Ag2PbSiSe2Te2 (C2)

Ag2PbSiSe2Te2 was built from Ag2CdSiSe2Te2 (C2) by replacing Cd by Pb.

How was it computed?
VASP relaxed the cell in HSE06, with PBE PAW potentials (Si, Se, Ag, Te_GW, Pb_d), a 450 eV cutoff, Gaussian smearing of 0.02 eV, 25% exact exchange screened at 0.2 1/Å, and energies, forces and stresses corrected to twice the k-points along each axis by r2SCAN's change. A copy was also relaxed with r2SCAN (VASP) and the machine-learned potential MACE-MPA-0.

Computing times, on virtual CPUs of a shared Intel Xeon server
Method | k-points | One run
HSE06 (VASP) | 3×3×3 | not given
r2SCAN (VASP) | 5×5×5 | not given
rSCAN (GPAW) | 5×5×5 | 5.4 min on 8 CPUs
MVS (VASP) | 5×5×5 | not given
HSEsol (VASP) | 3×3×3 | not given
MACE-MPA-0 | n/a | under 1 s on 1 CPU
One run is the wall time to compute the 8-atom cell from scratch, at fixed geometry with those k-points, plus any analysis of its bands, orbitals and charges, which differs between methods. Semilocal runs correct the energies, forces and stresses of HSE06 (VASP) for a coarse k-mesh, and a single run's time leaves them out.

An atom moved by 1.0 Å as the cell relaxed, so its bonds may not be those that it was built with. The cell's proportions changed by 69% as it relaxed. A machine-learned potential finds that this structure, once disturbed, distorts and gains at least 6 meV per atom. Spin-orbit coupling is left out of the properties listed below, though the crystal holds Pb and Te. The HSE06 k-mesh is coarse, which can put its gap about 0.05 eV off.

Where are the atoms?
The crystal is monoclinic, C2 (No. 5), with a = 11.095 Å, b = 7.427 Å, c = 7.040 Å, β = 127.2°. Its sites are Si 2b (0, 0.055, 1/2); Se 4c (0.1377, 0.222, 0.420); Ag 4c (0.1852, 0.961, 0.220); Pb 2a (0, 0.461, 0); Te 4c (0.3343, 0.341, 0.160).

What does the calculation predict?
Property | HSE06 | r2SCAN | MACE-MPA-0
Band gap (eV) | 1.40 | 0.79 | n/a
Formation energy (eV/atom) | −0.314 | −0.290 | −0.243
Volume per atom (Å³) | 28.89 | 28.42 | 28.70
Harmonic-mean electron mass (m_e) | n/a | 0.430 | n/a

In HSE06 the gap is indirect. PBEsol in the program GPAW disagrees on the harmonic-mean electron mass, giving 0.307 m_e.

What is known of its stability?
At 0 K, MACE-MPA-0 finds a vibration that is very soft or unstable.